Relaxed structures: Pd2Te3

Films of Pd2Te3 with (10-11) faces were cut to different thicknesses. Each has the bulk's composition, and bare surfaces. The in-plane lattice was held at the bulk's, and all atoms relaxed.

Pd2Te3 (R-3c), relaxed in PBEsol:
{"group": "R-3c", "cell": {"a": 7.126, "c": 16.149}, "sites": [["Pd", "12c", 0, 0, 0.1576], ["Te", "18e", 0, 0.3233, 0.25]]}

The (10-11) surface of Pd2Te3 (R-3c), 5.8 Å film, relaxed in PBEsol:
10
Lattice="6.7751 0.0001 0 -3.0273 6.0611 0 0 0 17.9192" pbc="T T F"
Te 2.618 1.389 6.943
Te -1.083 2.323 7.322
Pd -0.902 4.963 7.621
Te 3.286 5.093 8.064
Pd 1.341 3.172 8.298
Pd 5.434 1.017 9.621
Te 0.462 5.157 9.855
Pd -2.125 5.288 10.298
Te 1.083 1.866 10.597
Te 4.157 2.8 10.976

The (10-11) surface of Pd2Te3 (R-3c), 8.6 Å film, relaxed in PBEsol:
15
Lattice="6.7751 0.0001 0 -3.0273 6.0611 0 0 0 20.8016" pbc="T T F"
Te 2.74 1.228 6.954
Te 5.689 2.16 7.562
Pd -0.898 4.81 7.675
Pd 1.444 3.19 8.069
Te 3.384 5.063 8.208
Te 0.426 5.088 9.847
Pd 5.43 0.871 10.038
Te 1.005 2.027 10.401
Pd -2.007 5.469 10.764
Te 4.001 2.878 10.955
Te 2.657 5.512 12.594
Pd 1.848 2.94 12.732
Pd 4.344 1.569 13.127
Te 2.057 0.216 13.24
Te -0.486 3.222 13.847

The (10-11) surface of Pd2Te3 (R-3c), 11.5 Å film, relaxed in PBEsol:
20
Lattice="6.7751 0.0001 0 -3.0273 6.0611 0 0 0 23.6839" pbc="T T F"
Te 2.759 1.645 6.93
Te -0.94 2.54 7.434
Pd -0.775 5.188 7.562
Te 3.521 5.326 8.221
Pd 1.516 3.519 8.264
Pd 5.679 1.268 9.817
Te 0.539 5.523 9.775
Te 1.306 2.154 10.497
Pd -2.029 5.52 10.658
Te 4.471 2.965 11.379
Te 2.304 5.414 12.305
Pd 2.029 2.859 13.026
Te 1.722 0.164 13.187
Pd 4.123 1.05 13.867
Te -0.539 2.856 13.909
Pd -1.516 4.859 15.42
Te 3.255 3.052 15.463
Pd 0.775 3.19 16.122
Te 0.94 5.839 16.25
Te 0.269 0.672 16.753
